Au2HgSiSTeSe2 (Cm)

Au2HgSiSTeSe2 was derived from Ag2HgSiSSe3 (Cm) by replacing Ag by Au, then replacing 33.3% of the Se by Te in an ordered pattern.

PBEsol: plane-wave DFT (VASP), gave the structure
r2SCAN: meta-GGA DFT (GPAW), relaxed for itself
optPBE-vdW: plane-wave DFT (VASP), relaxed for itself

Computing times, on virtual CPUs of a shared Intel Xeon server
Method | k-points | One run
PBEsol (VASP) | 5×5×5 | not given
optPBE-vdW (VASP) | 5×5×5 | not given
r2SCAN (GPAW) | 5×5×5 | 3 min on 6 CPUs
HSE06 (VASP) | 3×3×3 | not given
sX-LDA (VASP) | 3×3×3 | not given
One run is the wall time to compute the 8-atom cell from scratch, at fixed geometry with those k-points, plus any analysis of its bands, orbitals and charges, which differs between methods.

Spin-orbit coupling is left out of the properties listed below, though the crystal holds Hg and Te. The formation energy's elemental references include the S8 molecule. optPBE-vdW is a nonlocal van der Waals functional whose exchange was fitted to molecular dimers. optPBE-vdW typically makes a semiconductor's gap 1.0 eV too narrow.

The crystal is monoclinic (Cm). Its primitive cell in JSON:
{"lattice_angstrom": [[4.3913, -4.0865, 0.0121], [4.3913, 4.0865, 0.0121], [-4.3455, 0.0, 5.5044]], "species": ["Si", "S", "Te", "Se", "Se", "Au", "Au", "Hg"], "fractional": [[0.0191, 0.0191, 0.469], [0.1506, 0.1506, 0.2955], [0.6492, 0.6492, 0.1759], [0.8654, 0.3094, 0.7204], [0.3094, 0.8654, 0.7204], [0.7324, 0.1393, 0.0034], [0.1393, 0.7324, 0.0034], [0.6134, 0.6134, 0.5365]]}

Property | Method and value
Band gap (eV) | PBEsol gives 0.00, r2SCAN gives 0.48, optPBE-vdW gives 0.18
Formation energy (eV/atom) | PBEsol gives −0.121, r2SCAN gives −0.187, optPBE-vdW gives −0.130
Volume per atom (Å³) | PBEsol gives 24.75, r2SCAN gives 26.46, optPBE-vdW gives 27.31
Harmonic-mean electron mass (m_e) | r2SCAN gives 0.474

It has no band gap in PBEsol. The machine-learned potential PET-OMat-S has no result, as it relaxes the crystal to another structure.

At 0 K, PBEsol finds a vibration that is very soft or unstable, though PBEsol in the program GPAW finds no imaginary vibration at the zone centre.